Relaxed structures: In2GaAlO6

A uniaxial stress strained In2GaAlO6 along [11-20]. Positive strain is tensile. The atoms and the rest of the lattice relaxed, so that the only stress is the imposed one.

In2GaAlO6 (P-6m2), -3% uniaxial strain along [11-20], relaxed in LDA:
{"group": "Amm2", "cell": {"a": 11.952, "b": 3.162, "c": 5.714}, "sites": [["Al", "2b", 0.5, 0, 0.3364], ["Ga", "2a", 0, 0, 0.6639], ["In", "4c", 0.2539, 0, 0.0001], ["O", "2a", 0, 0, 0.9917], ["O", "2b", 0.5, 0, 0.0072], ["O", "4c", 0.1638, 0, 0.6702], ["O", "4c", 0.3441, 0, 0.3301]]}

In2GaAlO6 (P-6m2), -1.5% uniaxial strain along [11-20], relaxed in LDA:
{"group": "Amm2", "cell": {"a": 11.906, "b": 3.211, "c": 5.68}, "sites": [["Al", "2b", 0.5, 0, 0.3351], ["Ga", "2a", 0, 0, 0.6651], ["In", "4c", 0.2539, 0, 0.0001], ["O", "2a", 0, 0, 0.9957], ["O", "2b", 0.5, 0, 0.0038], ["O", "4c", 0.1641, 0, 0.6684], ["O", "4c", 0.3438, 0, 0.3318]]}

In2GaAlO6 (P-6m2), +1.5% uniaxial strain along [11-20], relaxed in LDA:
{"group": "Amm2", "cell": {"a": 11.81, "b": 3.308, "c": 5.611}, "sites": [["Al", "2b", 0.5, 0, 0.6687], ["Ga", "2a", 0, 0, 0.3314], ["In", "4c", 0.2538, 0, 0.0001], ["O", "2a", 0, 0, 0.9953], ["O", "2b", 0.5, 0, 0.004], ["O", "4c", 0.1648, 0, 0.3349], ["O", "4c", 0.3431, 0, 0.6652]]}

In2GaAlO6 (P-6m2), +3% uniaxial strain along [11-20], relaxed in LDA:
{"group": "Amm2", "cell": {"a": 11.759, "b": 3.357, "c": 5.576}, "sites": [["Al", "2b", 0.5, 0, 0.6711], ["Ga", "2a", 0, 0, 0.3291], ["In", "4c", 0.2538, 0, 0.0002], ["O", "2a", 0, 0, 0.9904], ["O", "2b", 0.5, 0, 0.0083], ["O", "4c", 0.1651, 0, 0.3364], ["O", "4c", 0.3428, 0, 0.6639]]}

In2GaAlO6 (P-6m2), +3% uniaxial strain along [11-20], other dimensions held, relaxed in LDA:
{"group": "Amm2", "cell": {"a": 11.858, "b": 3.357, "c": 5.646}, "sites": [["Al", "2b", 0.5, 0, 0.6701], ["Ga", "2a", 0, 0, 0.3302], ["In", "4c", 0.2539, 0, 0.0001], ["O", "2a", 0, 0, 0.9933], ["O", "2b", 0.5, 0, 0.0058], ["O", "4c", 0.1651, 0, 0.3352], ["O", "4c", 0.3428, 0, 0.6651]]}
